Computed properties of MgCu2SnTe4 (I-4)

The starting structure is that of Cu2ZnSnS4 (I-4), with Zn replaced by Mg and S replaced by Te.

PBE: plane-wave DFT (VASP), gave the structure
PET-MAD-S 1.6: machine-learned potential, relaxed for itself

Computing times, on virtual CPUs of a shared server
Method | k-points | One run
PBE (VASP) | 9×9×9 | 4.2 min on 8 CPUs
PET-MAD-S 1.6 | n/a | under 1 s on 1 CPU
One run is the wall time to compute the 8-atom cell from scratch, at fixed geometry with those k-points, plus any analysis of its bands, orbitals and charges, which differs between methods.

{"space_group": "I-4 (No. 82)", "abc_angstrom": [6.269, 6.269, 12.545], "angles": [90, 90, 90], "sites": [["Mg", "2c", 0, 0.5, 0.25], ["Cu", "2a", 0, 0, 0], ["Cu", "2d", 0.5, 0, 0.25], ["Sn", "2b", 0, 0, 0.5], ["Te", "8g", 0.2483, 0.2191, 0.1271]]}

Mg has 4 Te at 2.81 Å; Cu has 4 Te at 2.60 to 2.62 Å; Sn has 4 Te at 2.85 Å.

At 0 K, PET-MAD-S 1.6 finds no imaginary vibration in a supercell of 64 atoms.

Formation energy (eV/atom): PBE gives −0.312, PET-MAD-S 1.6 gives −0.396
Volume per atom (Å³): PBE gives 30.81, PET-MAD-S 1.6 gives 30.01
Bulk modulus (GPa): PET-MAD-S 1.6 gives 45

It has no band gap in PBE.